Relaxed structures: SnGe5Te6

One point defect at a time was put into SnGe5Te6: Ge vacancy (site 3 of 3); Te vacancy (site 1 of 4); Te interstitial. The perfect cell has 24 atoms. Its lattice was held, and the atoms relaxed.

A neutral Ge vacancy (site 3 of 3) in SnGe5Te6 (Pm), 24-atom cell, relaxed in r2SCAN:
23
Lattice="-4.0103 0 -6.1489 4.8967 0 -6.1795 0 -12.7107 0" pbc="T T T"
Ge 0.887 0 -12.259
Ge -1.401 -10.673 -9.436
Ge -1.401 -2.037 -9.436
Sn -1.601 -6.355 -9.174
Te 0.455 0 -9.18
Te 0.454 -8.546 -9.02
Te 0.454 -4.165 -9.02
Ge 4.861 -8.666 -6.193
Ge 0.554 -8.526 -6.205
Ge 0.554 -4.184 -6.205
Ge 4.861 -4.044 -6.193
Te -2.098 -10.647 -5.952
Te 2.51 -10.506 -6.008
Te -2.087 -6.355 -6.003
Te 2.351 -6.355 -6.049
Te 2.51 -2.205 -6.008
Te -2.098 -2.063 -5.952
Ge -1.961 -10.727 -3.173
Ge -1.961 -1.984 -3.173
Sn -1.957 -6.355 -3.095
Te -0.042 0 -2.916
Te -0.032 -8.627 -2.844
Te -0.032 -4.084 -2.844

A neutral Ge vacancy (site 3 of 3) in SnGe5Te6 (Pm), 24-atom cell, relaxed in PBEsol:
23
Lattice="-4.0017 0 -6.11 4.5732 0 -5.9364 0 -12.6301 0" pbc="T T T"
Sn 2.556 -6.315 -8.954
Te 0.293 -8.526 -8.873
Te 0.293 -4.104 -8.873
Te 0.304 0 -8.903
Ge 0.226 -8.432 -6.008
Te -1.966 -6.315 -5.965
Ge 0.226 -4.198 -6.008
Te -2.061 -10.541 -5.928
Te 2.335 -10.495 -5.853
Ge 4.486 -8.622 -5.906
Te 2.2 -6.315 -5.888
Ge 4.486 -4.008 -5.906
Te -2.061 -2.089 -5.928
Te 2.335 -2.136 -5.853
Ge 4.495 0 -5.871
Ge -2.047 -10.652 -3.143
Ge 2.305 -10.636 -3.086
Ge -2.047 -1.978 -3.143
Ge 2.305 -1.995 -3.086
Te 0.004 -8.571 -2.851
Sn 2.199 -6.315 -2.912
Te 0.004 -4.059 -2.851
Te 0.001 0 -2.855

A neutral Te vacancy (site 1 of 4) in SnGe5Te6 (Pm), 24-atom cell, relaxed in r2SCAN:
23
Lattice="-4.0103 0 -6.1489 4.8967 0 -6.1795 0 -12.7107 0" pbc="T T T"
Ge -1.359 -2.365 -9.41
Te 0.171 -8.63 -9.095
Te 0.45 -4.359 -9.003
Te 0.238 -0.172 -9.015
Ge 0.379 -8.535 -6.295
Ge -3.88 -4.388 -6.24
Ge 0.413 -0.135 -6.203
Ge 4.841 -0.115 -6.211
Te 2.293 -6.504 -6.135
Ge 0.507 -4.374 -6.148
Te -2.171 -10.749 -5.965
Te 2.201 -10.695 -6
Te -2.122 -6.499 -6.049
Te 2.385 -2.253 -5.992
Te -2.162 -2.234 -5.909
Ge -1.976 -2.216 -3.157
Ge -2.045 -10.684 -3.141
Ge 2.162 -10.555 -3.145
Sn 2.211 -6.354 -3.05
Te -0.137 -8.663 -2.944
Te -0.224 -0.111 -2.853
Sn 0.276 -3.853 -2.822
Ge 0.023 -8.564 -0.163

A neutral Te vacancy (site 1 of 4) in SnGe5Te6 (Pm), 24-atom cell, relaxed in PBEsol:
23
Lattice="-4.0017 0 -6.11 4.5732 0 -5.9364 0 -12.6301 0" pbc="T T T"
Ge -1.542 -2.359 -9.208
Ge 2.458 -2.133 -9.062
Ge 2.469 -10.655 -9.002
Te 0.062 -8.591 -8.927
Te 0.31 -4.331 -8.869
Te 0.104 -0.133 -8.882
Ge 0.206 -8.478 -6.1
Te 2.144 -6.453 -5.967
Ge 0.217 -0.116 -6.033
Ge 4.477 -0.104 -5.976
Te -2.175 -10.683 -5.926
Te 2.082 -10.653 -5.855
Te -2.132 -6.468 -5.914
Ge 0.263 -4.322 -5.927
Te 2.199 -2.252 -5.866
Te -2.167 -2.244 -5.918
Ge 1.995 -10.478 -2.969
Te -0.206 -8.576 -2.903
Sn 2.047 -6.325 -2.913
Te -0.193 -0.128 -2.868
Sn 0.094 -3.893 -2.819
Ge -0.05 -8.493 -0.079
Ge 0.011 -4.361 -0.017

A neutral Te interstitial in SnGe5Te6 (Pm), 24-atom cell, relaxed in r2SCAN:
25
Lattice="-4.0103 0 -6.1489 4.8967 0 -6.1795 0 -12.7107 0" pbc="T T T"
Ge 0.734 -12.652 -12.093
Te 0.779 -8.65 -9.418
Te 0.698 -12.643 -9.287
Te 0.826 -3.913 -9.329
Sn 2.75 -6.253 -9.102
Ge 2.595 -10.631 -9.019
Ge -1.685 -10.55 -9.01
Ge 2.717 -1.876 -9.006
Ge -0.04 -6.6 -7.057
Te -1.639 -10.516 -6.205
Te 2.502 -10.506 -6.222
Te 0.315 -4.112 -6.199
Te 2.802 -1.859 -6.221
Ge 4.786 -4.01 -6.099
Te -2.031 -1.706 -6.138
Ge 0.29 -12.615 -5.955
Ge 4.767 -8.49 -6.03
Te 3.003 -6.319 -5.977
Te -2.391 -6.36 -5.853
Ge 0.432 -8.799 -5.761
Te 0.321 -12.573 -3.156
Te 0.356 -8.47 -3.055
Sn 2.265 -6.133 -3.102
Te 0.194 -4.016 -2.899
Ge 2.117 -1.898 -2.763

A neutral Te interstitial in SnGe5Te6 (Pm), 24-atom cell, relaxed in PBEsol:
25
Lattice="-4.0017 0 -6.11 4.5732 0 -5.9364 0 -12.6301 0" pbc="T T T"
Ge 0.472 -12.557 -11.874
Te 0.378 -12.546 -9.071
Te 0.424 -8.656 -9.146
Te 0.428 -3.825 -9.088
Ge -1.804 -10.499 -8.945
Ge 2.41 -10.54 -8.88
Ge 2.467 -1.856 -8.869
Sn 2.41 -6.185 -8.793
Ge 0.113 -6.504 -6.845
Te -1.863 -10.486 -6.111
Te -2.053 -1.768 -6.125
Te 2.322 -10.493 -6.04
Te 2.495 -1.796 -6.041
Ge 0.199 -12.541 -5.908
Te 0.2 -3.993 -5.923
Ge 4.466 -8.495 -5.797
Te -2.429 -6.29 -5.771
Ge 4.489 -3.926 -5.829
Te 2.753 -6.272 -5.679
Ge 0.221 -8.768 -5.624
Te 0.136 -12.531 -3.109
Te 0.116 -8.45 -2.913
Sn 2.155 -6.147 -2.8
Te 0.058 -3.983 -2.81
Ge 2.105 -1.886 -2.837
